Relaxed structures: Mg2Sc3Ag

One point defect at a time was put into Mg2Sc3Ag: Mg vacancy; H interstitial. The perfect cell has 24 atoms. Its lattice was held, and the atoms relaxed.

A neutral Mg vacancy in Mg2Sc3Ag (P4/mmm), 24-atom cell, relaxed in r2SCAN:
{"group": "I4mm", "cell": {"a": 7.047, "c": 21.312}, "sites": [["Ag", "2a", 0, 0, 0.5051], ["Ag", "2a", 0, 0, 0.9951], ["Ag", "4b", 0, 0.5, 0.4968], ["Mg", "2a", 0, 0, 0.1619], ["Mg", "2a", 0, 0, 0.6681], ["Mg", "2a", 0, 0, 0.8357], ["Mg", "4b", 0, 0.5, 0.1665], ["Mg", "4b", 0, 0.5, 0.3364], ["Sc", "8c", 0.2384, 0.2384, 0.2551], ["Sc", "8c", 0.2406, 0.2406, 0.4201], ["Sc", "8c", 0.2495, 0.2495, 0.5746]]}

A neutral Mg vacancy in Mg2Sc3Ag (P4/mmm), 24-atom cell, relaxed in PBEsol:
{"group": "I4mm", "cell": {"a": 6.988, "c": 21.019}, "sites": [["Ag", "2a", 0, 0, 0.5054], ["Ag", "2a", 0, 0, 0.9952], ["Ag", "4b", 0, 0.5, 0.4969], ["Mg", "2a", 0, 0, 0.1616], ["Mg", "2a", 0, 0, 0.6681], ["Mg", "2a", 0, 0, 0.8358], ["Mg", "4b", 0, 0.5, 0.1664], ["Mg", "4b", 0, 0.5, 0.3363], ["Sc", "8c", 0.2387, 0.2387, 0.2547], ["Sc", "8c", 0.2404, 0.2404, 0.4203], ["Sc", "8c", 0.2498, 0.2498, 0.5749]]}

A neutral H interstitial in Mg2Sc3Ag (P4/mmm), 24-atom cell, relaxed in r2SCAN:
25
Lattice="0 7.0474 0 -7.0474 0 0 3.5237 3.5237 10.656" pbc="T T T"
Sc -3.516 3.524 0.08
Mg -5.305 1.715 1.822
Mg -1.706 1.724 1.81
Mg -5.305 5.332 1.822
Mg -1.706 5.324 1.81
H -4.433 3.524 1.872
Sc -3.49 3.524 3.637
Sc -3.5 7.047 3.704
Sc 0.049 7.047 3.732
Sc -0.103 3.524 3.758
Ag -5.263 1.845 5.288
Ag -5.263 5.203 5.288
Ag -1.773 5.35 5.351
Ag -1.773 8.745 5.351
Sc 0.027 7.047 6.947
Sc -3.495 3.524 6.974
Sc -0.018 3.524 6.96
Sc -3.558 7.047 6.975
Mg -1.732 5.325 8.844
Mg 1.734 5.274 8.836
Mg -1.732 8.77 8.844
Mg 1.734 8.821 8.836
Sc -3.486 3.524 10.6
Sc 3.455 7.047 10.582
Sc 0.021 3.524 10.654

A neutral H interstitial in Mg2Sc3Ag (P4/mmm), 24-atom cell, relaxed in PBEsol:
25
Lattice="0 6.9883 0 -6.9883 0 0 3.4941 3.4941 10.5096" pbc="T T T"
Sc -3.477 3.494 0.051
Mg -5.256 1.704 1.797
Mg -1.709 1.712 1.79
H -4.343 3.494 1.839
Mg -5.256 5.285 1.797
Mg -1.709 5.277 1.79
Sc -3.458 3.494 3.606
Sc -0.097 3.494 3.701
Sc -3.483 6.988 3.663
Sc 0.047 6.988 3.676
Ag -5.229 1.824 5.227
Ag -5.229 5.165 5.227
Ag -1.752 5.308 5.275
Ag -1.752 8.669 5.275
Sc -3.461 3.494 6.876
Sc -0.026 3.494 6.868
Sc -3.53 6.988 6.88
Sc 0.028 6.988 6.862
Mg 1.728 5.224 8.705
Mg -1.728 5.278 8.719
Mg -1.728 8.698 8.719
Mg 1.728 8.752 8.705
Sc 3.423 6.988 10.444
Sc -3.464 3.494 10.461
Sc 0.016 3.494 10.493
